Relaxed structures: AgPd2AuIn2

Biaxial strain was applied to AgPd2AuIn2 in the (11-20) plane. Positive strain is tensile. The atoms and the rest of the lattice relaxed, so that the only stress is the imposed one.

AgPd2AuIn2 (P3m1), -0.8% biaxial strain in the (11-20) plane, relaxed in PBEsol (VASP):
{"group": "Cm", "cell": {"a": 7.845, "b": 4.605, "c": 5.625, "beta": 90.0}, "sites": [["Ag", "2a", 0.4997, 0.5, 0.3204], ["Au", "2a", 0.3336, 0, 0.4999], ["In", "2a", 0.001, 0, 0.8131], ["In", "2a", 0.1655, 0.5, 0.1807], ["Pd", "2a", 0.1672, 0.5, 0.687], ["Pd", "2a", 0.3329, 0, 0.9988]]}

AgPd2AuIn2 (P3m1), +0.8% biaxial strain in the (11-20) plane, relaxed in PBEsol (VASP):
{"group": "Cm", "cell": {"a": 7.971, "b": 4.526, "c": 5.715, "beta": 90.0}, "sites": [["Ag", "2a", 0.4997, 0.5, 0.6799], ["Au", "2a", 0.1671, 0.5, 0.5008], ["In", "2a", 0.0012, 0, 0.1883], ["In", "2a", 0.3321, 0, 0.8187], ["Pd", "2a", 0.166, 0.5, 0.0022], ["Pd", "2a", 0.334, 0, 0.31]]}

AgPd2AuIn2 (P3m1), +1.6% biaxial strain in the (11-20) plane, relaxed in PBEsol (VASP) (doubtful):
{"group": "Cm", "cell": {"a": 8.035, "b": 4.487, "c": 5.761, "beta": 90.0}, "sites": [["Ag", "2a", 0.4995, 0.5, 0.6801], ["Au", "2a", 0.1676, 0.5, 0.501], ["In", "2a", 0.0024, 0, 0.1893], ["In", "2a", 0.3308, 0, 0.8186], ["Pd", "2a", 0.1653, 0.5, 0.0025], ["Pd", "2a", 0.3345, 0, 0.3085]]}

AgPd2AuIn2 (P3m1), +1.6% biaxial strain in the (11-20) plane, other dimensions held, relaxed in PBEsol (VASP):
{"group": "Cm", "cell": {"a": 8.035, "b": 4.566, "c": 5.761, "beta": 90.0}, "sites": [["Ag", "2a", 0.4997, 0.5, 0.6803], ["Au", "2a", 0.1672, 0.5, 0.5006], ["In", "2a", 0.0012, 0, 0.1895], ["In", "2a", 0.332, 0, 0.8186], ["Pd", "2a", 0.1658, 0.5, 0.0023], ["Pd", "2a", 0.3341, 0, 0.3086]]}
